MnAlSn (Pnma)

MnAlSn was modelled from MnAlSi (Pnma) by replacing Si by Sn.

We optimised the atoms and lattice with plane-wave r2SCAN in our DFT code, keeping the symmetry. For comparison we relaxed it with the hybrid HSE06 (our DFT code), PBEsol (our DFT code) and the machine-learned potential PET-OMat-S.

Computing times, on virtual CPUs of a shared Intel Xeon server
Method | k-points | One run
r2SCAN (our DFT code) | 6×11×4 | 3 min on 1 CPU
PBEsol (our DFT code) | 6×11×4 | 2.3 min on 1 CPU
SCAN (VASP) | 6×11×4 | not given
HSEsol (our DFT code) | 6×10×4 | 94 s on 8 CPUs
HSE06 (our DFT code) | 6×10×4 | 90 s on 8 CPUs
PET-OMat-S | n/a | under 1 s on 1 CPU
One run is the wall time to compute the 12-atom cell from scratch, at fixed geometry with those k-points, plus any analysis of its bands, orbitals and charges, which differs between methods.

The properties listed below are for a state with no moment on Mn. The formation energy's elemental references include antiferromagnetic fcc Mn.

Band gap (eV): r2SCAN gives 0.71, HSE06 gives 1.82, PBEsol gives 0.29
Formation energy (eV/atom): r2SCAN gives 0.229, HSE06 gives 0.603, PBEsol gives 0.033, PET-OMat-S gives 0.079
Volume per atom (Å³): r2SCAN gives 15.28, HSE06 gives 15.09, PBEsol gives 15.17, PET-OMat-S gives 15.80
Bulk modulus (GPa): PBEsol gives 138, PET-OMat-S gives 118
Shear modulus (GPa): PBEsol gives 82, PET-OMat-S gives 55
Debye temperature from elasticity (K): PBEsol gives 448, PET-OMat-S gives 370
Highest phonon at Γ (cm⁻¹): r2SCAN gives 384, PBEsol gives 375, PET-OMat-S gives 349

In r2SCAN the gap is indirect; the valence edge is mainly Mn d; the conduction edge is mainly Mn d.

At 0 K, r2SCAN finds no imaginary vibration at the zone centre. In r2SCAN it is unstable against its elements.

The crystal is orthorhombic (Pnma). Its primitive cell in extended XYZ format, in Å:
12
Lattice="6.5336 0 0 0 3.2516 0 0 0 8.6304" pbc="T T T"
Al 3.953 0.813 0.895
Al 2.58 2.439 7.735
Al 5.847 2.439 5.21
Al 0.687 0.813 3.42
Sn 4.242 0.813 3.553
Sn 2.292 2.439 5.078
Sn 5.559 2.439 7.868
Sn 0.975 0.813 0.762
Mn 4.074 0.813 6.384
Mn 2.46 2.439 2.246
Mn 5.726 2.439 2.069
Mn 0.807 0.813 6.562